Relaxed structures: ZrSnS2Te2

Sheets with different numbers of (100) layers were taken from layered ZrSnS2Te2, stacked as in the bulk. Indices refer to the conventional cell of the ordered crystal (Pm). Each sheet stands free in vacuum, and its atoms and in-plane lattice relaxed.

ZrSnS2Te2 (Pm), relaxed in rVV10:
{"group": "Pm", "cell": {"a": 6.504, "b": 3.854, "c": 6.963, "beta": 91.63}, "sites": [["S", "1a", 0.7595, 0, 0.833], ["S", "1b", 0.7681, 0.5, 0.3314], ["Sn", "1a", 0.0082, 0, 0.1761], ["Te", "1a", 0.2605, 0, 0.5337], ["Te", "1b", 0.2735, 0.5, 0.962], ["Zr", "1b", 0.9302, 0.5, 0.6639]]}

A sheet of ZrSnS2Te2 (Pm), 1 layer, relaxed in r2SCAN+D3(BJ):
6
Lattice="6.8594 0 0 0 3.7982 0 0 0 16.3423" pbc="T T F"
Te 3.59 0 6.627
Te 6.593 1.899 6.552
Sn 1.191 0 8.224
Zr 4.573 1.899 8.721
S 2.263 1.899 9.721
S 5.799 0 9.824

A sheet of ZrSnS2Te2 (Pm), 1 layer, relaxed in rVV10:
6
Lattice="6.9805 0 0 0 3.8408 0 0 0 16.3423" pbc="T T F"
Te 6.607 1.92 6.472
Te 3.703 0 6.586
Sn 1.224 0 8.233
Zr 4.659 1.92 8.758
S 2.365 1.92 9.764
S 5.873 0 9.855

A sheet of ZrSnS2Te2 (Pm), 2 layers, relaxed in r2SCAN+D3(BJ):
12
Lattice="6.8733 0 0 0 3.789 0 0 0 22.8443" pbc="T T F"
Te 3.603 0 6.634
Te 6.632 1.895 6.572
Sn 1.219 0 8.237
Zr 4.589 1.895 8.716
S 2.287 1.895 9.749
S 5.82 0 9.822
Te 3.751 0 13.117
Te 6.788 1.895 13.054
Sn 1.365 0 14.708
Zr 4.749 1.895 15.21
S 2.427 1.895 16.21
S 5.968 0 16.321

A sheet of ZrSnS2Te2 (Pm), 2 layers, relaxed in rVV10:
12
Lattice="6.9799 0 0 0 3.8403 0 0 0 22.8443" pbc="T T F"
Te 6.624 1.92 6.458
Te 3.685 0 6.561
Sn 1.22 0 8.219
Zr 4.642 1.92 8.714
S 5.856 0 9.82
S 2.366 1.92 9.772
Te 6.822 1.92 13.009
Te 3.883 0 13.106
Sn 1.415 0 14.747
Zr 4.847 1.92 15.279
S 2.543 1.92 16.282
S 6.058 0 16.383

A sheet of ZrSnS2Te2 (Pm), 3 layers, relaxed in r2SCAN+D3(BJ):
18
Lattice="6.8778 0 0 0 3.7863 0 0 0 29.3463" pbc="T T F"
Te 6.634 1.893 6.596
Te 3.601 0 6.656
Sn 1.218 0 8.259
Zr 4.589 1.893 8.739
S 5.82 0 9.845
S 2.286 1.893 9.771
Te 3.761 0 13.123
Te 6.819 1.893 13.07
Sn 1.39 0 14.722
Zr 4.762 1.893 15.202
S 2.451 1.893 16.236
S 5.985 0 16.315
Te 0.097 1.893 19.536
Te 3.935 0 19.598
Sn 1.55 0 21.189
Zr 4.934 1.893 21.692
S 2.61 1.893 22.692
S 6.153 0 22.803

A sheet of ZrSnS2Te2 (Pm), 3 layers, relaxed in rVV10:
18
Lattice="6.9828 0 0 0 3.8392 0 0 0 29.3463" pbc="T T F"
Te 6.627 1.92 6.456
Te 3.688 0 6.558
Sn 1.223 0 8.217
Zr 4.645 1.92 8.711
S 5.859 0 9.819
S 2.369 1.92 9.768
Te 6.848 1.92 12.996
Te 3.864 0 13.079
Sn 1.414 0 14.733
Zr 4.831 1.92 15.229
S 6.042 0 16.342
S 2.547 1.92 16.291
Te 0.025 1.92 19.517
Te 4.065 0 19.612
Sn 1.598 0 21.253
Zr 5.03 1.92 21.785
S 2.725 1.92 22.789
S 6.24 0 22.889

A sheet of ZrSnS2Te2 (Pm), 5 layers, relaxed in r2SCAN+D3(BJ):
30
Lattice="6.8809 0 0 0 3.7839 0 0 0 42.3503" pbc="T T F"
Te 6.658 1.892 6.628
Te 3.623 0 6.687
Sn 1.241 0 8.29
Zr 4.613 1.892 8.77
S 2.308 1.892 9.803
S 5.843 0 9.877
Te 6.838 1.892 13.105
Te 3.779 0 13.156
Sn 1.409 0 14.756
Zr 4.78 1.892 15.237
S 2.469 1.892 16.271
S 6.003 0 16.351
Te 3.944 0 19.625
Te 0.123 1.892 19.573
Sn 1.574 0 21.224
Zr 4.946 1.892 21.705
S 2.634 1.892 22.739
S 6.167 0 22.82
Te 0.286 1.892 26.041
Te 4.108 0 26.093
Sn 1.737 0 27.692
Zr 5.109 1.892 28.173
S 2.797 1.892 29.208
S 6.331 0 29.288
Te 0.434 1.892 32.511
Te 4.273 0 32.571
Sn 1.889 0 34.162
Zr 5.273 1.892 34.666
S 2.948 1.892 35.666
S 6.491 0 35.778

A sheet of ZrSnS2Te2 (Pm), 5 layers, relaxed in rVV10:
30
Lattice="6.9855 0 0 0 3.8384 0 0 0 42.3503" pbc="T T F"
Te 6.635 1.919 6.451
Te 3.696 0 6.553
Sn 1.23 0 8.212
Zr 4.653 1.919 8.706
S 5.867 0 9.814
S 2.376 1.919 9.764
Te 6.862 1.919 12.991
Te 3.877 0 13.073
Sn 1.427 0 14.728
Zr 4.844 1.919 15.223
S 6.054 0 16.339
S 2.56 1.919 16.285
Te 0.053 1.919 19.499
Te 4.05 0 19.58
Sn 1.602 0 21.235
Zr 5.018 1.919 21.73
S 6.226 0 22.847
S 2.733 1.919 22.793
Te 0.223 1.919 26.007
Te 4.221 0 26.089
Sn 1.772 0 27.744
Zr 5.188 1.919 28.239
S 2.904 1.919 29.303
S 6.399 0 29.353
Te 0.382 1.919 32.527
Te 4.425 0 32.622
Sn 1.958 0 34.264
Zr 5.39 1.919 34.796
S 3.085 1.919 35.8
S 6.601 0 35.9
